Relaxed structures: CuAlSe2

In CuAlSe2, one Al atom in 10 was replaced by Ni or Tl. All runs used one cell of 40 atoms, in which the atoms and the lattice relaxed.

CuAlSe2 (I-42d), relaxed in SOGGA (VASP):
{"group": "I-42d", "cell": {"a": 5.538, "c": 10.999}, "sites": [["Al", "4b", 0, 0, 0.5], ["Cu", "4a", 0, 0, 0], ["Se", "8d", 0.2465, 0.75, 0.125]]}

Ni substituting for Al in CuAlSe2 (I-42d), 1 in 10, spin-polarized, relaxed in r2SCAN (VASP):
{"group": "I-4", "cell": {"a": 12.479, "c": 11.037}, "sites": [["Al", "2a", 0, 0, 0], ["Al", "8g", 0.1008, 0.7998, 0.7491], ["Al", "8g", 0.1012, 0.3023, 0.4988], ["Cu", "2b", 0, 0, 0.5], ["Cu", "2d", 0, 0.5, 0.75], ["Cu", "8g", 0.0967, 0.2996, 0.0016], ["Cu", "8g", 0.0988, 0.7975, 0.246], ["Ni", "2c", 0, 0.5, 0.25], ["Se", "8g", 0.0488, 0.1495, 0.8747], ["Se", "8g", 0.0491, 0.6464, 0.1267], ["Se", "8g", 0.0496, 0.651, 0.6244], ["Se", "8g", 0.0507, 0.1512, 0.3751], ["Se", "8g", 0.2497, 0.2502, 0.6255]]}

Ni substituting for Al in CuAlSe2 (I-42d), 1 in 10, spin-polarized, relaxed in PBEsol (VASP):
{"group": "I-4", "cell": {"a": 12.395, "c": 11.019}, "sites": [["Al", "2a", 0, 0, 0], ["Al", "8g", 0.1007, 0.7997, 0.7489], ["Al", "8g", 0.1015, 0.3034, 0.498], ["Cu", "2b", 0, 0, 0.5], ["Cu", "2d", 0, 0.5, 0.75], ["Cu", "8g", 0.0966, 0.2994, 0.0021], ["Cu", "8g", 0.0988, 0.7972, 0.2462], ["Ni", "2c", 0, 0.5, 0.25], ["Se", "8g", 0.047, 0.6465, 0.1289], ["Se", "8g", 0.0485, 0.1503, 0.3752], ["Se", "8g", 0.0508, 0.6486, 0.6239], ["Se", "8g", 0.0513, 0.1507, 0.8746], ["Se", "8g", 0.2481, 0.7492, 0.3746]]}

Ni substituting for Al in CuAlSe2 (I-42d), 1 in 10, spin-polarized, relaxed in SOGGA (VASP) (doubtful):
{"group": "I-4", "cell": {"a": 12.346, "c": 10.982}, "sites": [["Al", "2a", 0, 0, 0], ["Al", "8g", 0.1008, 0.7996, 0.7488], ["Al", "8g", 0.1016, 0.3036, 0.4979], ["Cu", "2b", 0, 0, 0.5], ["Cu", "2d", 0, 0.5, 0.75], ["Cu", "8g", 0.0966, 0.2991, 0.0022], ["Cu", "8g", 0.0987, 0.7972, 0.246], ["Ni", "2c", 0, 0.5, 0.25], ["Se", "8g", 0.0466, 0.6465, 0.1292], ["Se", "8g", 0.048, 0.1502, 0.3752], ["Se", "8g", 0.0511, 0.648, 0.6237], ["Se", "8g", 0.0517, 0.1509, 0.8746], ["Se", "8g", 0.2476, 0.7491, 0.3745]]}

Tl substituting for Al in CuAlSe2 (I-42d), 1 in 10, relaxed in r2SCAN (VASP):
{"group": "I-4", "cell": {"a": 12.566, "c": 11.136}, "sites": [["Al", "2a", 0, 0, 0], ["Al", "8g", 0.1028, 0.8007, 0.7487], ["Al", "8g", 0.1029, 0.2974, 0.5054], ["Cu", "2b", 0, 0, 0.5], ["Cu", "2d", 0, 0.5, 0.75], ["Cu", "8g", 0.0983, 0.8023, 0.2481], ["Cu", "8g", 0.1018, 0.2978, 0.9935], ["Se", "8g", 0.0456, 0.1476, 0.8723], ["Se", "8g", 0.0486, 0.6522, 0.6264], ["Se", "8g", 0.0514, 0.1518, 0.3769], ["Se", "8g", 0.0541, 0.6633, 0.1097], ["Se", "8g", 0.2471, 0.748, 0.3718], ["Tl", "2c", 0, 0.5, 0.25]]}

Tl substituting for Al in CuAlSe2 (I-42d), 1 in 10, relaxed in PBEsol (VASP):
{"group": "I-4", "cell": {"a": 12.492, "c": 11.119}, "sites": [["Al", "2a", 0, 0, 0], ["Al", "8g", 0.1028, 0.2976, 0.505], ["Al", "8g", 0.1028, 0.8004, 0.7487], ["Cu", "2b", 0, 0, 0.5], ["Cu", "2d", 0, 0.5, 0.75], ["Cu", "8g", 0.0982, 0.8025, 0.2487], ["Cu", "8g", 0.1021, 0.2978, 0.9937], ["Se", "8g", 0.0477, 0.1489, 0.8723], ["Se", "8g", 0.0494, 0.1505, 0.3769], ["Se", "8g", 0.0497, 0.6499, 0.6263], ["Se", "8g", 0.0528, 0.6648, 0.1105], ["Se", "8g", 0.2451, 0.7471, 0.3721], ["Tl", "2c", 0, 0.5, 0.25]]}

Tl substituting for Al in CuAlSe2 (I-42d), 1 in 10, relaxed in SOGGA (VASP):
{"group": "I-4", "cell": {"a": 12.442, "c": 11.081}, "sites": [["Al", "2a", 0, 0, 0], ["Al", "8g", 0.1028, 0.2976, 0.5051], ["Al", "8g", 0.1029, 0.8004, 0.7487], ["Cu", "2b", 0, 0, 0.5], ["Cu", "2d", 0, 0.5, 0.75], ["Cu", "8g", 0.0979, 0.8026, 0.2487], ["Cu", "8g", 0.1024, 0.2977, 0.9934], ["Se", "8g", 0.0481, 0.149, 0.8722], ["Se", "8g", 0.0491, 0.1503, 0.377], ["Se", "8g", 0.0498, 0.6494, 0.6263], ["Se", "8g", 0.0524, 0.6651, 0.1105], ["Se", "8g", 0.2445, 0.7468, 0.3721], ["Tl", "2c", 0, 0.5, 0.25]]}
